Relaxed structures: Ru3RhPt

The amount of Ga in Ru3RhPt was varied, by putting it in place of one Pt atom (next to 6 Pt, 3 Rh and 3 Ru) in cells of 30 and 20 atoms. In each cell the atoms and the lattice relaxed.

Ru3RhPt (P3m1), relaxed in r2SCAN:
{"group": "P3m1", "cell": {"a": 2.719, "c": 21.742}, "sites": [["Pt", "1b", "1/3", "2/3", 0.147], ["Pt", "1b", "1/3", "2/3", 0.3512], ["Rh", "1a", 0, 0, 0.4581], ["Rh", "1a", 0, 0, 0.8485], ["Ru", "1a", 0, 0, 0.0419], ["Ru", "1a", 0, 0, 0.2496], ["Ru", "1a", 0, 0, 0.6518], ["Ru", "1b", "1/3", "2/3", 0.5557], ["Ru", "1b", "1/3", "2/3", 0.7482], ["Ru", "1b", "1/3", "2/3", 0.948]]}

Ru3RhPt (P3m1), relaxed in PBEsol:
{"group": "P3m1", "cell": {"a": 2.707, "c": 21.634}, "sites": [["Pt", "1b", "1/3", "2/3", 0.1471], ["Pt", "1b", "1/3", "2/3", 0.3512], ["Rh", "1a", 0, 0, 0.4577], ["Rh", "1a", 0, 0, 0.8486], ["Ru", "1a", 0, 0, 0.0424], ["Ru", "1a", 0, 0, 0.2496], ["Ru", "1a", 0, 0, 0.6517], ["Ru", "1b", "1/3", "2/3", 0.5553], ["Ru", "1b", "1/3", "2/3", 0.7484], ["Ru", "1b", "1/3", "2/3", 0.948]]}

Ru3RhPt (P3m1), relaxed in HSE06:
{"group": "P3m1", "cell": {"a": 2.699, "c": 21.675}, "sites": [["Pt", "1b", "1/3", "2/3", 0.1469], ["Pt", "1b", "1/3", "2/3", 0.3507], ["Rh", "1a", 0, 0, 0.4591], ["Rh", "1a", 0, 0, 0.8482], ["Ru", "1a", 0, 0, 0.041], ["Ru", "1a", 0, 0, 0.2492], ["Ru", "1a", 0, 0, 0.6521], ["Ru", "1b", "1/3", "2/3", 0.5569], ["Ru", "1b", "1/3", "2/3", 0.7475], ["Ru", "1b", "1/3", "2/3", 0.9485]]}

Ga substituting for Pt (next to 6 Pt, 3 Rh and 3 Ru) in Ru3RhPt (P3m1), 16.7% Ga, relaxed in r2SCAN:
{"group": "P31m", "cell": {"a": 4.706, "c": 21.709}, "sites": [["Ga", "1a", 0, 0, 0.3537], ["Pt", "1a", 0, 0, 0.1483], ["Pt", "2b", "1/3", "2/3", 0.1473], ["Pt", "2b", "1/3", "2/3", 0.3507], ["Rh", "3c", 0, 0.6632, 0.4564], ["Rh", "3c", 0, 0.6671, 0.8485], ["Ru", "1a", 0, 0, 0.5546], ["Ru", "1a", 0, 0, 0.7479], ["Ru", "1a", 0, 0, 0.9484], ["Ru", "2b", "1/3", "2/3", 0.5554], ["Ru", "2b", "1/3", "2/3", 0.7478], ["Ru", "2b", "1/3", "2/3", 0.9487], ["Ru", "3c", 0, 0.6669, 0.0424], ["Ru", "3c", 0, 0.6672, 0.6513], ["Ru", "3c", 0, 0.6675, 0.2505]]}

Ga substituting for Pt (next to 6 Pt, 3 Rh and 3 Ru) in Ru3RhPt (P3m1), 16.7% Ga, relaxed in PBEsol:
{"group": "P31m", "cell": {"a": 4.685, "c": 21.607}, "sites": [["Ga", "1a", 0, 0, 0.3536], ["Pt", "1a", 0, 0, 0.1483], ["Pt", "2b", "1/3", "2/3", 0.1473], ["Pt", "2b", "1/3", "2/3", 0.3508], ["Rh", "3c", 0, 0.6632, 0.4561], ["Rh", "3c", 0, 0.667, 0.8486], ["Ru", "1a", 0, 0, 0.5544], ["Ru", "1a", 0, 0, 0.7481], ["Ru", "1a", 0, 0, 0.9484], ["Ru", "2b", "1/3", "2/3", 0.5551], ["Ru", "2b", "1/3", "2/3", 0.748], ["Ru", "2b", "1/3", "2/3", 0.9486], ["Ru", "3c", 0, 0.6666, 0.2504], ["Ru", "3c", 0, 0.6669, 0.0428], ["Ru", "3c", 0, 0.6671, 0.6513]]}

Ga substituting for Pt (next to 6 Pt, 3 Rh and 3 Ru) in Ru3RhPt (P3m1), 16.7% Ga, relaxed in HSE06:
{"group": "P31m", "cell": {"a": 4.675, "c": 21.607}, "sites": [["Ga", "1a", 0, 0, 0.3536], ["Pt", "1a", 0, 0, 0.1486], ["Pt", "2b", "1/3", "2/3", 0.1468], ["Pt", "2b", "1/3", "2/3", 0.3505], ["Rh", "3c", 0, 0.6617, 0.4571], ["Rh", "3c", 0, 0.6674, 0.8483], ["Ru", "1a", 0, 0, 0.5553], ["Ru", "1a", 0, 0, 0.7474], ["Ru", "1a", 0, 0, 0.9484], ["Ru", "2b", "1/3", "2/3", 0.5564], ["Ru", "2b", "1/3", "2/3", 0.7474], ["Ru", "2b", "1/3", "2/3", 0.9488], ["Ru", "3c", 0, 0.6665, 0.2504], ["Ru", "3c", 0, 0.6674, 0.6516], ["Ru", "3c", 0, 0.668, 0.0417]]}

Ga substituting for Pt (next to 6 Pt, 3 Rh and 3 Ru) in Ru3RhPt (P3m1), 25% Ga, relaxed in r2SCAN:
20
Lattice="2.726 0 0 -1.363 2.3608 0 0 0 43.046" pbc="T T T"
Ru 1.363 0.787 1.028
Pt 0 0 3.301
Ru 1.363 0.787 5.559
Ga 0 0 7.594
Rh 1.363 0.787 9.63
Ru 0 0 11.833
Ru 1.363 0.787 13.903
Ru 0 0 15.989
Rh 1.363 0.787 18.171
Ru 0 0 20.339
Ru 1.363 0.787 22.376
Pt 0 0 24.654
Ru 1.363 0.787 26.876
Pt 0 0 29.08
Rh 1.363 0.787 31.4
Ru 0 0 33.517
Ru 1.363 0.787 35.603
Ru 0 0 37.695
Rh 1.363 0.787 39.876
Ru 0 0 42.036

Ga substituting for Pt (next to 6 Pt, 3 Rh and 3 Ru) in Ru3RhPt (P3m1), 25% Ga, relaxed in PBEsol:
20
Lattice="2.7127 0 0 -1.3563 2.3492 0 0 0 42.8694" pbc="T T T"
Ru 1.356 0.783 1.024
Pt 0 0 3.28
Ru 1.356 0.783 5.522
Ga 0 0 7.56
Rh 1.356 0.783 9.6
Ru 0 0 11.786
Ru 1.356 0.783 13.854
Ru 0 0 15.935
Rh 1.356 0.783 18.105
Ru 0 0 20.26
Ru 1.356 0.783 22.297
Pt 0 0 24.556
Ru 1.356 0.783 26.769
Pt 0 0 28.961
Rh 1.356 0.783 31.259
Ru 0 0 33.37
Ru 1.356 0.783 35.451
Ru 0 0 37.54
Rh 1.356 0.783 39.708
Ru 0 0 41.857

Ga substituting for Pt (next to 6 Pt, 3 Rh and 3 Ru) in Ru3RhPt (P3m1), 25% Ga, relaxed in HSE06:
20
Lattice="2.7074 0 0 -1.3537 2.3447 0 0 0 42.8798" pbc="T T T"
Ru 1.354 0.782 1.018
Pt 0 0 3.277
Ru 1.354 0.782 5.522
Ga 0 0 7.549
Rh 1.354 0.782 9.585
Ru 0 0 11.807
Ru 1.354 0.782 13.85
Ru 0 0 15.913
Rh 1.354 0.782 18.09
Ru 0 0 20.269
Ru 1.354 0.782 22.271
Pt 0 0 24.559
Ru 1.354 0.782 26.768
Pt 0 0 28.96
Rh 1.354 0.782 31.303
Ru 0 0 33.42
Ru 1.354 0.782 35.477
Ru 0 0 37.544
Rh 1.354 0.782 39.725
Ru 0 0 41.891
